Tetragonal Fe2CoPd2 from first principles

This crystal was built from Fe2CoNi2 (Fmm2; itself made from Fe by substitution) by replacing Ni by Pd.

VASP relaxed the cell in PBEsol, with PBE PAW potentials (Fe, Co, Pd), a 500 eV cutoff, Gaussian smearing of 0.1 eV. That geometry also served for all-electron LDA (FLEUR). A copy was also relaxed with the machine-learned potential PET-OMat-S.

Computing times, on virtual CPUs of a shared server
Method | k-points | One run
PBEsol (VASP) | 15×15×15 | not given
LDA (FLEUR) | 15×15×15 | 15 min on 8 CPUs
PET-OMat-S | n/a | under 1 s on 1 CPU
One run is the wall time to compute the 5-atom cell from scratch, at fixed geometry with those k-points, plus any analysis of its bands, orbitals and charges, which differs between methods.

The cell's proportions changed by 27% as it relaxed. The density of states is a broadened average over interpolated bands, and can be 20% or more from the value at the Fermi level itself. Bulk Fe2CoPd2 was computed with parallel spins. At its relaxed geometry under PBEsol, one antiparallel start ends about 340 meV per magnetic atom higher, and no other order was tried.

Property | Method and value
Formation energy (eV/atom) | PBEsol gives −0.004, PET-OMat-S gives −0.019
Spin moment per atom (μB) | PBEsol gives 1.57, LDA gives 1.54
Volume per atom (Å³) | PBEsol gives 12.58, PET-OMat-S gives 13.18
Bulk modulus (GPa) | PET-OMat-S gives 163
Density of states at E_F (states/eV per atom) | PBEsol gives 0.70, LDA gives 0.82

It has no band gap in PBEsol, and the states at the Fermi level are mainly Pd d, Fe d and Co d.

At 0 K, PET-OMat-S finds it unstable, with imaginary vibration in a supercell of 80 atoms (down to 56i cm⁻¹).

The crystal is tetragonal (I4mm). Its primitive cell in POSCAR format:
Fe2CoPd2
1.0
0 1.9623 -1.9623
0 1.9623 1.9623
8.1709 0 -1.9623
Fe Co Pd
2 1 2
Direct
0.997 0.003 0.0059
0.5878 0.4122 0.8244
0.4143 0.5857 0.1715
0.1896 0.8104 0.6209
0.8113 0.1887 0.3773